Tetragonal TiWMoAl5 from first principles

This crystal was modelled from TiNbMoAl5 (P4/mmm; itself made from Ti3Al5 by substitution) by replacing Nb by W.

The geometry is from PBEsol (our DFT code, 420 eV cutoff) under symmetry constraints. Single-point runs followed with r2SCAN (VASP). Values from the machine-learned potential PET-OMat-S follow a separate relaxation.

Computing times, on virtual CPUs of a shared Intel Xeon (Granite Rapids) server
Method | k-points | One run
PBEsol (our DFT code) | 9×9×4 | 29 s on 1 CPU
r2SCAN (VASP) | 9×9×4 | not given
PET-OMat-S | n/a | under 1 s on 1 CPU
One run is the wall time to compute the 8-atom cell from scratch, at fixed geometry with those k-points, plus any analysis of its bands, orbitals and charges, which differs between methods.

A machine-learned potential finds that this structure, once disturbed, distorts and gains at least 10 meV per atom. The density of states is a broadened average over interpolated bands, and can be 20% or more from the value at the Fermi level itself.

Property | PBEsol | PET-OMat-S | r2SCAN
Formation energy (eV/atom) | −0.176 | −0.170 | n/a
Volume per atom (Å³) | 15.23 | 15.61 | n/a
Bulk modulus (GPa) | 145 | 135 | n/a
Density of states at E_F (states/eV per atom) | 0.72 | n/a | 0.65
Shear modulus (GPa) | 57 | 50 | n/a
Highest phonon at Γ (cm⁻¹) | 351 | 348 | n/a

It has no band gap in PBEsol, and the states at the Fermi level are mainly Mo d and Ti d.

At 0 K, PBEsol finds no imaginary vibration at the zone centre, though PET-OMat-S finds it unstable, with imaginary vibration in a supercell of 32 atoms (down to 81i cm⁻¹).

Tetragonal, P4/mmm (No. 123), with a = 3.879 Å, c = 8.098 Å
Al 4i (0, 1/2, 0.253), 1a (0, 0, 0)
Ti 1c (1/2, 1/2, 0)
W 1b (0, 0, 1/2)
Mo 1d (1/2, 1/2, 1/2)